ScGaSe2O6F2 (Pm)

ScGaSe2O6F2 was modelled from ScSeO3F (P21/m) by replacing 50% of the Sc by Lu in an ordered pattern, then replacing Lu by Ga.

How was it computed?
Our DFT code relaxed the cell in r2SCAN, with our DFT code's soft PAW datasets, plane waves to 500 eV, Gaussian smearing of 0.02 eV. That geometry also served for the hybrid HSE06 (our DFT code). A copy was also relaxed with PBEsol (our DFT code).

Computing times, on virtual CPUs of a shared AMD EPYC server
Method | k-points | One run
r2SCAN (our DFT code) | 6×4×4 | 61 s on 1 CPU
PBEsol (our DFT code) | 6×4×4 | 44 s on 1 CPU
r2SCAN+D3(BJ)-ATM (our DFT code) | 6×4×4 | 52 s on 1 CPU
OFR2 (VASP) | 6×4×4 | not given
HSE06 (our DFT code) | 4×2×2 | 60 s on 1 CPU
DSH (our DFT code) | 4×2×2 | 70 s on 1 CPU
HSE06+BSE (VASP) | 6×4×4 | not given
One run is the wall time to compute the 12-atom cell from scratch, at fixed geometry with those k-points, plus any analysis of its bands, orbitals and charges, which differs between methods. One run of DSH (our DFT code) leaves out the run for its permittivity. The time of a method with +BSE in its name includes its semilocal bands and screening, but not the run whose gap it borrows.

A machine-learned potential finds that this structure, once disturbed, distorts and gains at least 38 meV per atom.

What does the calculation predict?
Property | Method and value
Band gap (eV) | r2SCAN gives 3.68, HSE06 gives 4.68, PBEsol gives 3.09
Formation energy (eV/atom) | r2SCAN gives −1.978, PBEsol gives −1.879
Volume per atom (Å³) | r2SCAN gives 13.47, PBEsol gives 13.46
Mean static permittivity | PBEsol gives 12.2

In r2SCAN the gap is indirect; the valence edge is mainly O p. The hybrid DSH in our DFT code disagrees on the band gap, giving 6.37 eV. Excitons were added by the Bethe-Salpeter equation (HSE06+BSE, in VASP), on r2SCAN bands moved rigidly to the gap of HSE06. In tests, such excitons' binding energies lay 10 to 90% above those of published calculations. The ions are held still. In a polar crystal their screening weakens the real binding, at times severalfold if it is well under 1 eV. The equation's k-mesh and limited bands can put its refractive index 5% off, or 10% near the absorption edge. HSE06's gap is often 1 to 3 eV too narrow in a wide-gap crystal, and about 1 eV in a thin film, which puts the excitons too low by as much, and an index up to 15% too high. In HSE06+BSE, the lowest direct exciton's binding energy is 1.23 eV, the lowest bright exciton's energy is 3.93 eV and the mean refractive index at 589 nm is 1.95. The binding energy counts from the smallest direct gap, and that exciton is bright.

What is known of its stability?
At 0 K, r2SCAN finds a vibration that is very soft or unstable.

Where are the atoms?
{"space_group": "Pm (No. 6)", "abc_angstrom": [3.991, 6.477, 6.256], "angles": [90, 91.8, 90], "sites": [["O", "1b", 0.1011, 0.5, 0.4481], ["O", "1a", 0.9039, 0, 0.5435], ["O", "2c", 0.0146, 0.1866, 0.176], ["O", "2c", 0.985, 0.3201, 0.8259], ["F", "1b", 0.5299, 0.5, 0.1197], ["F", "1a", 0.4635, 0, 0.8773], ["Ga", "1b", 0.0377, 0.5, 0.1287], ["Sc", "1a", 0.9605, 0, 0.8811], ["Se", "1b", 0.8265, 0.5, 0.6485], ["Se", "1a", 0.1777, 0, 0.3494]]}